Relaxed structures: Hf2TiO6

In Hf2TiO6, every Ti atom was replaced by Ge or Sn. Each began in the structure of Hf2TiO6, and the atoms and the lattice relaxed within its symmetry.

Hf2SnO6 (Immm), unstable to distortion according to a learned potential, relaxed in PBE (VASP):
{"group": "Immm", "cell": {"a": 3.564, "b": 5.101, "c": 10.946}, "sites": [["Hf", "4i", 0, 0, 0.1685], ["O", "4g", 0, 0.2474, 0], ["O", "8l", 0, 0.2498, 0.3322], ["Sn", "2c", 0, 0, 0.5]]}
